Relaxed structures: FePtNi4

Biaxial strain was applied to FePtNi4 in the (100) plane. Positive strain is tensile. Indices refer to the conventional cell of the ordered crystal (Cmmm). On the tetragonal axes of the simpler crystal in which Fe and Pt aren't told apart, (100) is of the type {110}. The atoms and the rest of the lattice relaxed, so that the only stress is the imposed one.

FePtNi4 (Cmmm), spin-polarized, relaxed in PBEsol (VASP):
{"group": "Cmmm", "cell": {"a": 3.596, "b": 10.562, "c": 3.61}, "sites": [["Fe", "2a", 0, 0, 0], ["Ni", "4i", 0, 0.3307, 0], ["Ni", "4j", 0, 0.1711, 0.5], ["Pt", "2c", 0, 0.5, 0.5]]}

FePtNi4 (Cmmm), +1.5% biaxial strain in the (100) plane, spin-polarized, relaxed in r2SCAN (VASP):
{"group": "Cmmm", "cell": {"a": 3.555, "b": 10.829, "c": 3.687}, "sites": [["Fe", "2a", 0, 0, 0], ["Ni", "4i", 0, 0.3312, 0], ["Ni", "4j", 0, 0.1726, 0.5], ["Pt", "2c", 0, 0.5, 0.5]]}

FePtNi4 (Cmmm), +1.5% biaxial strain in the (100) plane, spin-polarized, relaxed in PBEsol (VASP):
{"group": "Cmmm", "cell": {"a": 3.532, "b": 10.721, "c": 3.664}, "sites": [["Fe", "2a", 0, 0, 0], ["Ni", "4i", 0, 0.3317, 0], ["Ni", "4j", 0, 0.1718, 0.5], ["Pt", "2c", 0, 0.5, 0.5]]}

FePtNi4 (Cmmm), +3% biaxial strain in the (100) plane, spin-polarized, relaxed in r2SCAN (VASP):
{"group": "Cmmm", "cell": {"a": 3.489, "b": 10.989, "c": 3.742}, "sites": [["Fe", "2a", 0, 0, 0], ["Ni", "4i", 0, 0.332, 0], ["Ni", "4j", 0, 0.1734, 0.5], ["Pt", "2c", 0, 0.5, 0.5]]}

FePtNi4 (Cmmm), +3% biaxial strain in the (100) plane, spin-polarized, relaxed in PBEsol (VASP):
{"group": "Cmmm", "cell": {"a": 3.467, "b": 10.879, "c": 3.718}, "sites": [["Fe", "2a", 0, 0, 0], ["Ni", "4i", 0, 0.3325, 0], ["Ni", "4j", 0, 0.1723, 0.5], ["Pt", "2c", 0, 0.5, 0.5]]}

FePtNi4 (Cmmm), +4.5% biaxial strain in the (100) plane, spin-polarized, relaxed in r2SCAN (VASP):
{"group": "Cmmm", "cell": {"a": 3.422, "b": 11.149, "c": 3.796}, "sites": [["Fe", "2a", 0, 0, 0], ["Ni", "4i", 0, 0.3327, 0], ["Ni", "4j", 0, 0.174, 0.5], ["Pt", "2c", 0, 0.5, 0.5]]}

FePtNi4 (Cmmm), +4.5% biaxial strain in the (100) plane, spin-polarized, relaxed in PBEsol (VASP):
{"group": "Cmmm", "cell": {"a": 3.4, "b": 11.037, "c": 3.772}, "sites": [["Fe", "2a", 0, 0, 0], ["Ni", "4i", 0, 0.3331, 0], ["Ni", "4j", 0, 0.1728, 0.5], ["Pt", "2c", 0, 0.5, 0.5]]}

FePtNi4 (Cmmm), +4.5% biaxial strain in the (100) plane, other dimensions held, spin-polarized, relaxed in r2SCAN (VASP):
{"group": "Cmmm", "cell": {"a": 3.619, "b": 11.149, "c": 3.796}, "sites": [["Fe", "2a", 0, 0, 0], ["Ni", "4i", 0, 0.3323, 0], ["Ni", "4j", 0, 0.1727, 0.5], ["Pt", "2c", 0, 0.5, 0.5]]}

FePtNi4 (Cmmm), +4.5% biaxial strain in the (100) plane, other dimensions held, spin-polarized, relaxed in PBEsol (VASP):
{"group": "Cmmm", "cell": {"a": 3.596, "b": 11.037, "c": 3.772}, "sites": [["Fe", "2a", 0, 0, 0], ["Ni", "4i", 0, 0.333, 0], ["Ni", "4j", 0, 0.1716, 0.5], ["Pt", "2c", 0, 0.5, 0.5]]}
